Relaxed structures: CaLa2ZrO6

In CaLa2ZrO6, every La atom was replaced by Sc, Ce or Bi. Each began in the structure of CaLa2ZrO6, and the atoms and the lattice relaxed within its symmetry.

CaLa2ZrO6 (R-3), relaxed in optB88-vdW (VASP):
{"group": "R-3", "cell": {"a": 5.995, "c": 14.374}, "sites": [["Ca", "3a", 0, 0, 0], ["La", "6c", 0, 0, 0.2655], ["O", "18f", 0.0319, 0.4062, 0.2534], ["Zr", "3b", 0, 0, 0.5]]}

CaLa2ZrO6 (R-3), relaxed in SG4 (VASP):
{"group": "R-3", "cell": {"a": 5.959, "c": 14.337}, "sites": [["Ca", "3a", 0, 0, 0], ["La", "6c", 0, 0, 0.2694], ["O", "18f", 0.0363, 0.4068, 0.2547], ["Zr", "3b", 0, 0, 0.5]]}

CaLa2ZrO6 (R-3), relaxed in HISS (our DFT code):
{"group": "R-3", "cell": {"a": 5.967, "c": 14.38}, "sites": [["Ca", "3a", 0, 0, 0], ["La", "6c", 0, 0, 0.2682], ["O", "18f", 0.0361, 0.4081, 0.2538], ["Zr", "3b", 0, 0, 0.5]]}

CaSc2ZrO6 (R-3), relaxed in r2SCAN (our DFT code):
{"group": "R-3", "cell": {"a": 5.556, "c": 15.054}, "sites": [["Ca", "3a", 0, 0, 0], ["O", "18f", 0.0161, 0.7203, 0.4084], ["Sc", "6c", 0, 0, 0.3016], ["Zr", "3b", 0, 0, 0.5]]}

CaSc2ZrO6 (R-3), relaxed in HISS (our DFT code):
{"group": "R-3", "cell": {"a": 5.539, "c": 15.023}, "sites": [["Ca", "3a", 0, 0, 0], ["O", "18f", 0.0168, 0.2944, 0.4082], ["Sc", "6c", 0, 0, 0.3023], ["Zr", "3b", 0, 0, 0.5]]}

CaCe2ZrO6 (R-3), spin-polarized, relaxed in HISS (our DFT code):
{"group": "R-3", "cell": {"a": 5.952, "c": 14.462}, "sites": [["Ca", "3a", 0, 0, 0], ["Ce", "6c", 0, 0, 0.2741], ["O", "18f", 0.0332, 0.293, 0.5885], ["Zr", "3b", 0, 0, 0.5]]}

CaBi2ZrO6 (R-3), relaxed in optB88-vdW (VASP):
{"group": "R-3", "cell": {"a": 6.047, "c": 14.523}, "sites": [["Bi", "6c", 0, 0, 0.2852], ["Ca", "3a", 0, 0, 0], ["O", "18f", 0.0373, 0.2853, 0.5936], ["Zr", "3b", 0, 0, 0.5]]}

CaBi2ZrO6 (R-3), relaxed in SG4 (VASP):
{"group": "R-3", "cell": {"a": 6.023, "c": 14.455}, "sites": [["Bi", "6c", 0, 0, 0.2876], ["Ca", "3a", 0, 0, 0], ["O", "18f", 0.0364, 0.2824, 0.5944], ["Zr", "3b", 0, 0, 0.5]]}

CaBi2ZrO6 (R-3), relaxed in HISS (our DFT code):
{"group": "R-3", "cell": {"a": 6.056, "c": 14.418}, "sites": [["Bi", "6c", 0, 0, 0.291], ["Ca", "3a", 0, 0, 0], ["O", "18f", 0.0378, 0.2761, 0.5969], ["Zr", "3b", 0, 0, 0.5]]}
